Relaxed structures: Co3NiSi8

Biaxial strain was applied to Co3NiSi8 in the (0001) plane. Positive strain is tensile. Indices refer to the conventional cell of the ordered crystal (R-3m). On the cubic axes of the simpler crystal in which Co and Ni aren't told apart, (0001) is of the type {111}. The atoms and the rest of the lattice relaxed, so that the only stress is the imposed one.

Co3NiSi8 (R-3m), relaxed in PBEsol (VASP):
{"group": "R-3m", "cell": {"a": 3.762, "c": 36.934}, "sites": [["Co", "3b", 0, 0, 0.5], ["Co", "6c", 0, 0, 0.2503], ["Ni", "3a", 0, 0, 0], ["Si", "6c", 0, 0, 0.0639], ["Si", "6c", 0, 0, 0.1875], ["Si", "6c", 0, 0, 0.3115], ["Si", "6c", 0, 0, 0.4381]]}

Co3NiSi8 (R-3m), relaxed in LDA (CP2K):
{"group": "R-3m", "cell": {"a": 3.731, "c": 36.653}, "sites": [["Co", "3b", 0, 0, 0.5], ["Co", "6c", 0, 0, 0.2504], ["Ni", "3a", 0, 0, 0], ["Si", "6c", 0, 0, 0.0639], ["Si", "6c", 0, 0, 0.1876], ["Si", "6c", 0, 0, 0.3116], ["Si", "6c", 0, 0, 0.438]]}

Co3NiSi8 (R-3m), -1% biaxial strain in the (0001) plane, relaxed in PBEsol (VASP):
{"group": "R-3m", "cell": {"a": 3.724, "c": 37.224}, "sites": [["Co", "3b", 0, 0, 0.5], ["Co", "6c", 0, 0, 0.2503], ["Ni", "3a", 0, 0, 0], ["Si", "6c", 0, 0, 0.0635], ["Si", "6c", 0, 0, 0.188], ["Si", "6c", 0, 0, 0.3112], ["Si", "6c", 0, 0, 0.4385]]}

Co3NiSi8 (R-3m), -1% biaxial strain in the (0001) plane, relaxed in LDA (CP2K):
{"group": "R-3m", "cell": {"a": 3.694, "c": 36.942}, "sites": [["Co", "3b", 0, 0, 0.5], ["Co", "6c", 0, 0, 0.2504], ["Ni", "3a", 0, 0, 0], ["Si", "6c", 0, 0, 0.0634], ["Si", "6c", 0, 0, 0.188], ["Si", "6c", 0, 0, 0.3112], ["Si", "6c", 0, 0, 0.4384]]}

Co3NiSi8 (R-3m), -2% biaxial strain in the (0001) plane, relaxed in PBEsol (VASP):
{"group": "R-3m", "cell": {"a": 3.686, "c": 37.53}, "sites": [["Co", "3b", 0, 0, 0.5], ["Co", "6c", 0, 0, 0.2504], ["Ni", "3a", 0, 0, 0], ["Si", "6c", 0, 0, 0.0631], ["Si", "6c", 0, 0, 0.1884], ["Si", "6c", 0, 0, 0.3108], ["Si", "6c", 0, 0, 0.4388]]}

Co3NiSi8 (R-3m), -2% biaxial strain in the (0001) plane, relaxed in LDA (CP2K):
{"group": "R-3m", "cell": {"a": 3.657, "c": 37.247}, "sites": [["Co", "3b", 0, 0, 0.5], ["Co", "6c", 0, 0, 0.2505], ["Ni", "3a", 0, 0, 0], ["Si", "6c", 0, 0, 0.063], ["Si", "6c", 0, 0, 0.1885], ["Si", "6c", 0, 0, 0.3109], ["Si", "6c", 0, 0, 0.4388]]}

Co3NiSi8 (R-3m), -3% biaxial strain in the (0001) plane, relaxed in PBEsol (VASP):
{"group": "R-3m", "cell": {"a": 3.649, "c": 37.874}, "sites": [["Co", "3b", 0, 0, 0.5], ["Co", "6c", 0, 0, 0.2504], ["Ni", "3a", 0, 0, 0], ["Si", "6c", 0, 0, 0.0626], ["Si", "6c", 0, 0, 0.1888], ["Si", "6c", 0, 0, 0.3104], ["Si", "6c", 0, 0, 0.4392]]}

Co3NiSi8 (R-3m), -3% biaxial strain in the (0001) plane, relaxed in LDA (CP2K):
{"group": "R-3m", "cell": {"a": 3.619, "c": 37.588}, "sites": [["Co", "3b", 0, 0, 0.5], ["Co", "6c", 0, 0, 0.2504], ["Ni", "3a", 0, 0, 0], ["Si", "6c", 0, 0, 0.0625], ["Si", "6c", 0, 0, 0.1889], ["Si", "6c", 0, 0, 0.3104], ["Si", "6c", 0, 0, 0.4392]]}

Co3NiSi8 (R-3m), -3% biaxial strain in the (0001) plane, other dimensions held, relaxed in PBEsol (VASP):
{"group": "R-3m", "cell": {"a": 3.649, "c": 36.935}, "sites": [["Co", "3b", 0, 0, 0.5], ["Co", "6c", 0, 0, 0.2504], ["Ni", "3a", 0, 0, 0], ["Si", "6c", 0, 0, 0.0631], ["Si", "6c", 0, 0, 0.1883], ["Si", "6c", 0, 0, 0.311], ["Si", "6c", 0, 0, 0.4387]]}

Co3NiSi8 (R-3m), -3% biaxial strain in the (0001) plane, other dimensions held, relaxed in LDA (CP2K):
{"group": "R-3m", "cell": {"a": 3.619, "c": 36.653}, "sites": [["Co", "3b", 0, 0, 0.5], ["Co", "6c", 0, 0, 0.2504], ["Ni", "3a", 0, 0, 0], ["Si", "6c", 0, 0, 0.063], ["Si", "6c", 0, 0, 0.1884], ["Si", "6c", 0, 0, 0.311], ["Si", "6c", 0, 0, 0.4387]]}
